Crystal record: ZrMo2Cr (P2/m)

This crystal was derived from HfMo2Cr (P2/m; itself made from NbW by substitution) by replacing Hf by Zr.

Structure relaxed by PBEsol in the program VASP. Relaxed separately: the machine-learned potential SevenNet-0 and LDA (Quantum ESPRESSO).

Computing times, on virtual CPUs of a shared server
Method | k-points | One run
PBEsol (VASP) | 14×9×8 | not given
LDA (Quantum ESPRESSO) | 14×9×8 | 84 s on 8 CPUs
rSCAN (Quantum ESPRESSO) | 14×9×8 | 6 min on 8 CPUs
SevenNet-0 | n/a | under 1 s on 1 CPU
One run is the wall time to compute the 4-atom cell from scratch, at fixed geometry with those k-points, plus any analysis of its bands, orbitals and charges, which differs between methods.

The density of states is a broadened average over interpolated bands, and can be 20% or more from the value at the Fermi level itself. The properties listed below are for a state with no moment on Cr. The Fermi velocity is from interpolated bands, which at times puts it 10 to 20% too low.

The crystal is monoclinic, P2/m (No. 10), with a = 2.811 Å, b = 4.342 Å, c = 5.174 Å, β = 100.0°. Its sites are Cr 1a (0, 0, 0); Mo 2n (0.757, 1/2, 0.238); Zr 1g (1/2, 0, 1/2).

Property | Method and value
Formation energy (eV/atom) | PBEsol gives 0.160, SevenNet-0 gives 0.088
Volume per atom (Å³) | PBEsol gives 15.55, SevenNet-0 gives 16.67, LDA gives 15.17
Bulk modulus (GPa) | SevenNet-0 gives 171
Density of states at E_F (states/eV per atom) | PBEsol gives 0.80, LDA gives 0.77
Shear modulus (GPa) | SevenNet-0 gives 18
Debye temperature from elasticity (K) | SevenNet-0 gives 197
Highest phonon at Γ (cm⁻¹) | SevenNet-0 gives 241
Mean Fermi velocity (10⁵ m/s) | PBEsol gives 4.7, LDA gives 4.9

It has no band gap in PBEsol, and the states at the Fermi level are mainly Cr d and Mo d. Local-orbital PBE in the program SIESTA disagrees on the Debye temperature from elasticity, giving 357 K.

At 0 K, local-orbital PBE in the program SIESTA finds no imaginary vibration at the zone centre. In PBEsol it is unstable against its elements.